Computed properties of Ag5Sn (Cmmm)

Ag5Sn was derived from Pd5Sn (Cmmm) by replacing Pd by Ag.

Method
The geometry is from r2SCAN (VASP, 450 eV cutoff) under symmetry constraints. Values from PBEsol (VASP), the machine-learned potential SevenNet-l3i5 and LAK (VASP) follow a separate relaxation.

Computing times, on virtual CPUs of a shared Intel Xeon server
Method | k-points | One run
r2SCAN (VASP) | 10×10×9 | 2.7 min on 4 CPUs
PBEsol (VASP) | 10×10×9 | 3.2 min on 1 CPU
LAK (VASP) | 10×10×9 | 2.4 min on 6 CPUs
rMS-RPBEl (VASP) | 10×10×9 | 5.6 min on 2 CPUs
SevenNet-l3i5 | n/a | under 1 s on 1 CPU
One run is the wall time to compute the 6-atom cell from scratch, at fixed geometry with those k-points, plus any analysis of its bands, orbitals and charges, which differs between methods.

Optical values are for the mean permittivity over polarisations, from direct transitions, broadened by 0.1 eV or more, and lack excitons, local fields and phonons. They have a k-mesh of their own (16×16×14), which can leave them a few per cent off. Free electrons have Gaussian fillings of 0.2 eV here, and an assumed damping of 0.1 eV. In tests on known metals, the reflectance of orange or red light was typically 5 points off, but up to 30 in coloured ones such as copper and gold. In tests on known crystals, the index and extinction at 193 nm were typically 0.1 off, and at times 0.6. The density of states is a broadened average over interpolated bands, and can be 20% or more from the value at the Fermi level itself.

Structure
The crystal is orthorhombic (Cmmm). Its primitive cell in POSCAR format:
Ag5Sn
1.0
2.1243 -6.1123 0
2.1243 6.1123 0
0 0 4.2306
Ag Sn
5 1
Direct
0 0 0
0.6703 0.3297 0
0.3297 0.6703 0
0.8316 0.1684 0.5
0.1684 0.8316 0.5
0.5 0.5 0.5

Properties
Formation energy (eV/atom): r2SCAN gives 0.026, PBEsol gives −0.022, SevenNet-l3i5 gives −0.006, LAK gives 0.071
Volume per atom (Å³): r2SCAN gives 18.31, PBEsol gives 17.62, SevenNet-l3i5 gives 19.04, LAK gives 20.34
Reflectance at 589 nm (%): r2SCAN gives 75.7, PBEsol gives 74.5, LAK gives 74.5
Refractive index at 589 nm: r2SCAN gives 1.27, PBEsol gives 1.25, LAK gives 1.48
Extinction coefficient at 193 nm: r2SCAN gives 1.46, PBEsol gives 1.48, LAK gives 1.36
Bulk modulus (GPa): SevenNet-l3i5 gives 81
Density of states within 0.4 eV of E_F (states/eV per atom): r2SCAN gives 0.29, PBEsol gives 0.29, LAK gives 0.31

It has no band gap in r2SCAN.

Stability
At 0 K, SevenNet-l3i5 finds no imaginary vibration in a supercell of 48 atoms. In r2SCAN it is unstable against its elements.